Relaxed structures: Bi3AsSe3

Films of Bi3AsSe3 with (010) faces were cut to different thicknesses. Each has the bulk's composition, and bare surfaces. Indices refer to the conventional cell of the ordered crystal (P21/m). The in-plane lattice was held at the bulk's, and all atoms relaxed.

Bi3AsSe3 (P21/m), relaxed in HSE06:
{"group": "P2_1/m", "cell": {"a": 8.638, "b": 4.189, "c": 12.15, "beta": 98.98}, "sites": [["As", "2e", 0.1777, 0.75, 0.65], ["Bi", "2e", 0.1, 0.75, 0.3534], ["Bi", "2e", 0.2232, 0.75, 0.8838], ["Bi", "2e", 0.3967, 0.25, 0.6495], ["Se", "2e", 0.0265, 0.75, 0.133], ["Se", "2e", 0.319, 0.25, 0.3787], ["Se", "2e", 0.4551, 0.25, 0.8755]]}

The (010) surface of Bi3AsSe3 (P21/m), 4.2 Å film, relaxed in r2SCAN:
14
Lattice="12.1563 0.0591 0 -1.4254 8.4537 0 0 0 15.102" pbc="T T F"
Se 0.816 4.532 6.336
Se 1.462 0.213 6.429
Bi 4.112 0.705 6.501
Bi 3.54 4.938 6.533
As 7.643 1.461 6.791
Se 6.686 5.691 6.841
Bi 10.447 2.004 7.073
Bi 0.284 6.509 8.029
Se 4.045 2.822 8.261
As 3.088 7.052 8.311
Bi 7.191 3.575 8.569
Bi 6.619 7.808 8.601
Se 9.269 8.3 8.673
Se 9.914 3.981 8.766

The (010) surface of Bi3AsSe3 (P21/m), 4.2 Å film, relaxed in PBEsol:
14
Lattice="11.7552 0.0037 0 -1.4155 8.1739 0 0 0 15.102" pbc="T T F"
Se 0.653 4.331 6.274
Se 1.337 0.252 6.357
Bi 4.035 0.709 6.576
Bi 3.382 4.763 6.586
As 7.404 1.358 6.71
Se 6.487 5.439 6.714
Bi 10.297 1.894 7.105
Bi 0.043 6.283 7.997
Se 3.853 2.739 8.388
As 2.936 6.82 8.392
Bi 6.958 3.414 8.516
Bi 6.304 7.468 8.526
Se 9.003 7.926 8.745
Se 9.687 3.846 8.827

The (010) surface of Bi3AsSe3 (P21/m), 4.2 Å film, relaxed in HSE06:
14
Lattice="12.1498 0.0879 0 -1.4049 8.5151 0 0 0 15.102" pbc="T T F"
Se 0.842 4.617 6.325
Se 1.474 0.209 6.437
Bi 4.104 0.717 6.494
Bi 3.548 4.99 6.523
As 7.634 1.488 6.808
Se 6.697 5.749 6.883
Bi 10.414 2.026 7.075
Bi 0.331 6.577 8.027
Se 4.048 2.854 8.219
As 3.111 7.115 8.294
Bi 7.196 3.613 8.579
Bi 6.64 7.886 8.608
Se 9.271 8.394 8.665
Se 9.903 3.986 8.777

The (010) surface of Bi3AsSe3 (P21/m), 6.3 Å film, relaxed in r2SCAN:
21
Lattice="12.1563 0.0591 0 -1.4254 8.4537 0 0 0 17.2039" pbc="T T F"
Se 1.752 0.383 6.591
Bi 4.237 0.767 6.555
As 7.394 1.404 6.555
Se 1.001 4.696 6.57
Bi 3.701 5.046 6.573
Se 6.472 5.612 6.627
Bi 10.073 1.822 6.682
Se 4.168 2.895 8.602
Bi 7.061 3.402 8.602
Se 10.052 3.785 8.602
Bi 0.484 6.444 8.602
As 3.301 7.09 8.602
Bi 6.289 7.695 8.602
Se 9.204 8.354 8.602
Bi 10.073 1.822 10.522
Se 1.752 0.383 10.613
Bi 4.237 0.767 10.649
As 7.394 1.404 10.649
Se 1.001 4.696 10.634
Bi 3.701 5.046 10.631
Se 6.472 5.612 10.577

The (010) surface of Bi3AsSe3 (P21/m), 6.3 Å film, relaxed in PBEsol:
21
Lattice="11.7552 0.0037 0 -1.4155 8.1739 0 0 0 17.2039" pbc="T T F"
As 7.213 1.296 6.514
Bi 3.508 4.876 6.529
Bi 4.104 0.671 6.555
Se 0.856 4.356 6.587
Se 6.35 5.399 6.632
Se 1.572 0.308 6.674
Bi 9.903 1.861 6.695
Se 3.899 2.793 8.602
Bi 6.764 3.276 8.602
Se 9.664 3.817 8.602
Bi 0.292 6.178 8.602
As 3.119 6.828 8.602
Bi 6.116 7.444 8.602
Se 8.982 8.098 8.602
Se 1.572 0.308 10.53
Bi 9.903 1.861 10.509
Bi 4.104 0.671 10.649
Se 0.856 4.356 10.617
Se 6.35 5.399 10.572
As 7.213 1.296 10.69
Bi 3.508 4.876 10.675

The (010) surface of Bi3AsSe3 (P21/m), 8.4 Å film, relaxed in r2SCAN:
28
Lattice="12.1563 0.0591 0 -1.4254 8.4537 0 0 0 19.3059" pbc="T T F"
Se 1.344 0.171 6.387
Bi 3.909 0.665 6.423
Se 0.716 4.478 6.358
Bi 3.358 4.873 6.459
As 7.56 1.46 6.575
Se 6.611 5.656 6.705
Bi 10.332 1.947 6.952
Se 3.986 2.79 8.228
Bi 0.19 6.458 8.191
As 2.985 7.01 8.221
Bi 7.062 3.507 8.419
Bi 6.418 7.8 8.42
Se 9.847 3.922 8.721
Se 9.109 8.34 8.704
Se 1.622 0.173 10.602
Se 0.884 4.591 10.585
Bi 4.312 0.713 10.886
Bi 3.669 5.006 10.887
As 7.746 1.503 11.085
Bi 10.541 2.055 11.115
Se 6.744 5.723 11.078
Bi 0.399 6.566 12.354
Se 4.12 2.857 12.601
As 3.171 7.053 12.731
Bi 7.373 3.64 12.847
Se 10.014 4.035 12.948
Bi 6.822 7.848 12.883
Se 9.386 8.342 12.919

The (010) surface of Bi3AsSe3 (P21/m), 8.4 Å film, relaxed in PBEsol:
28
Lattice="11.7552 0.0037 0 -1.4155 8.1739 0 0 0 19.3059" pbc="T T F"
Se 1.229 0.202 6.331
Se 0.557 4.296 6.328
Bi 3.831 0.699 6.508
As 7.332 1.362 6.524
Bi 3.221 4.709 6.535
Se 6.367 5.398 6.647
Bi 10.193 1.855 7.017
Bi -0.015 6.263 8.195
As 2.836 6.803 8.324
Se 3.764 2.713 8.383
Bi 6.817 3.321 8.42
Bi 6.108 7.497 8.394
Se 9.572 3.785 8.82
Se 8.841 7.976 8.81
Se 1.499 0.202 10.496
Se 0.768 4.392 10.486
Bi 4.231 0.681 10.912
Bi 3.523 4.857 10.886
Se 6.576 5.465 10.923
As 7.504 1.375 10.982
Bi 10.354 1.914 11.111
Bi 0.147 6.322 12.289
Se 3.973 2.78 12.659
Bi 7.118 3.469 12.77
As 3.007 6.815 12.782
Bi 6.509 7.479 12.798
Se 9.783 3.882 12.978
Se 9.11 7.976 12.975

The (010) surface of Bi3AsSe3 (P21/m), 8.4 Å film, relaxed in HSE06:
28
Lattice="12.1498 0.0879 0 -1.4049 8.5151 0 0 0 19.3059" pbc="T T F"
Se 1.36 0.164 6.407
Bi 3.912 0.665 6.443
Se 0.735 4.551 6.368
Bi 3.365 4.916 6.476
As 7.543 1.496 6.606
Se 6.607 5.725 6.75
Bi 10.295 1.982 6.941
Se 3.998 2.812 8.208
Bi 0.226 6.52 8.193
As 2.996 7.059 8.229
Bi 7.073 3.561 8.436
Bi 6.446 7.886 8.438
Se 9.84 3.944 8.71
Se 9.111 8.443 8.677
Se 1.634 0.16 10.628
Se 0.905 4.659 10.596
Bi 4.299 0.717 10.868
Bi 3.672 5.042 10.87
As 7.749 1.544 11.077
Bi 10.519 2.083 11.113
Se 6.747 5.791 11.098
Bi 0.45 6.621 12.365
Se 4.138 2.878 12.556
As 3.202 7.107 12.7
Bi 7.38 3.687 12.829
Se 10.01 4.052 12.938
Bi 6.833 7.938 12.863
Se 9.385 8.439 12.898

The (010) surface of Bi3AsSe3 (P21/m), 10.5 Å film, relaxed in r2SCAN:
35
Lattice="12.1563 0.0591 0 -1.4254 8.4537 0 0 0 21.4078" pbc="T T F"
As 7.518 1.43 6.507
Se 1.643 0.303 6.56
Bi 4.138 0.803 6.59
Se 0.932 4.57 6.592
Bi 3.588 4.956 6.605
Se 6.517 5.646 6.591
Bi 10.25 1.897 6.771
Bi 6.405 7.726 8.385
Se 4.146 2.884 8.534
Bi 7.144 3.425 8.489
Bi 0.393 6.48 8.503
As 3.207 7.079 8.472
Se 9.18 8.301 8.542
Se 9.991 3.908 8.575
Se 1.726 0.247 10.704
Bi 4.276 0.718 10.704
As 7.43 1.459 10.704
Bi 10.197 1.908 10.704
Se 0.949 4.707 10.704
Bi 3.741 5.183 10.704
Se 6.513 5.675 10.704
Se 9.991 3.908 12.832
Se 4.146 2.884 12.873
Bi 7.144 3.425 12.919
Bi 0.393 6.48 12.905
As 3.207 7.079 12.936
Se 9.18 8.301 12.866
Bi 6.405 7.726 13.022
Bi 10.25 1.897 14.637
Se 1.643 0.303 14.848
Bi 4.138 0.803 14.818
Se 0.932 4.57 14.816
Bi 3.588 4.956 14.803
Se 6.517 5.646 14.817
As 7.518 1.43 14.901

The (010) surface of Bi3AsSe3 (P21/m), 10.5 Å film, relaxed in PBEsol:
35
Lattice="11.7552 0.0037 0 -1.4155 8.1739 0 0 0 21.4078" pbc="T T F"
As 7.299 1.336 6.504
Se 1.535 0.315 6.571
Bi 4.098 0.786 6.581
Se 0.72 4.353 6.567
Bi 3.394 4.727 6.579
Se 6.293 5.34 6.587
Bi 10.112 1.893 6.821
As 3.072 6.841 8.449
Bi 6.157 7.441 8.415
Bi 6.848 3.286 8.509
Bi 0.196 6.31 8.499
Se 8.972 7.975 8.55
Se 3.877 2.777 8.593
Se 9.653 3.833 8.66
Se 1.58 0.228 10.704
Bi 4.206 0.634 10.704
As 7.196 1.279 10.704
Bi 10.016 1.807 10.704
Se 0.832 4.489 10.704
Bi 3.563 4.953 10.704
Se 6.382 5.395 10.704
Se 9.653 3.833 12.748
Se 3.877 2.777 12.815
Bi 6.848 3.286 12.899
Bi 0.196 6.31 12.909
Se 8.972 7.975 12.858
As 3.072 6.841 12.959
Bi 6.157 7.441 12.993
Bi 10.112 1.893 14.587
Se 1.535 0.315 14.837
Bi 4.098 0.786 14.826
Se 0.72 4.353 14.841
Bi 3.394 4.727 14.829
Se 6.293 5.34 14.821
As 7.299 1.336 14.904

The (010) surface of Bi3AsSe3 (P21/m), 10.5 Å film, relaxed in HSE06:
35
Lattice="12.1498 0.0879 0 -1.4049 8.5151 0 0 0 21.4078" pbc="T T F"
As 7.502 1.45 6.533
Se 1.676 0.314 6.554
Bi 4.149 0.833 6.622
Se 0.953 4.657 6.601
Se 6.498 5.733 6.6
Bi 3.6 5.011 6.661
Bi 10.224 1.884 6.775
Bi 6.413 7.779 8.372
Se 4.187 2.908 8.541
Bi 7.178 3.443 8.51
Bi 0.422 6.554 8.501
As 3.212 7.144 8.491
Se 9.165 8.368 8.545
Se 10.023 3.89 8.567
Se 1.732 0.254 10.704
Bi 4.248 0.754 10.704
As 7.417 1.515 10.704
Bi 10.171 1.915 10.704
Se 0.946 4.815 10.704
Bi 3.756 5.274 10.704
Se 6.487 5.746 10.704
Se 10.023 3.89 12.84
Se 4.187 2.908 12.866
Bi 7.178 3.443 12.897
Bi 0.422 6.554 12.907
As 3.212 7.144 12.917
Se 9.165 8.368 12.863
Bi 6.413 7.779 13.036
Bi 10.224 1.884 14.633
Bi 3.6 5.011 14.747
Bi 4.149 0.833 14.786
Se 0.953 4.657 14.807
Se 6.498 5.733 14.808
Se 1.676 0.314 14.854
As 7.502 1.45 14.875
